Relaxed structures: CaCo2As2

Films of CaCo2As2 with (101) faces were cut to different thicknesses. Each has the bulk's composition, and bare surfaces. Indices refer to the conventional cell of the ordered crystal (I4/mmm). The in-plane lattice was held at the bulk's, and all atoms relaxed.

The (101) surface of CaCo2As2 (I4/mmm), 7.4 Å film, spin-polarized, relaxed in PBEsol (GPAW):
10
Lattice="5.7756 -0.0026 0 -1.3566 3.7214 0 0 0 19.3771" pbc="T T F"
As 4.171 1.521 6.437
Co 2.937 3.179 7.228
Ca 1.328 0.484 7.487
Co 4.148 1.512 8.822
As 2.516 3.025 9.391
As 0.192 2.178 9.986
Co 4.335 3.688 10.555
Ca 2.736 0.997 11.89
Co -0.23 2.024 12.15
As 4.312 3.68 12.94

The (101) surface of CaCo2As2 (I4/mmm), 11.0 Å film, spin-polarized, relaxed in PBEsol (GPAW):
15
Lattice="5.7756 -0.0026 0 -1.3566 3.7214 0 0 0 23.0574" pbc="T T F"
As 4.367 1.592 6.427
Co 3.073 3.228 7.172
Ca 1.415 0.516 7.529
Co 4.22 1.538 8.815
As 2.522 3.027 9.29
As 0.173 2.171 10.134
Co 4.261 3.661 10.649
Ca 2.709 0.988 11.529
Co -0.199 2.035 12.409
As 3.889 3.526 12.923
As 1.54 2.669 13.768
Co 1.199 0.437 14.243
Ca 4.004 1.46 15.528
Co 0.989 2.468 15.885
As 1.051 0.383 16.631
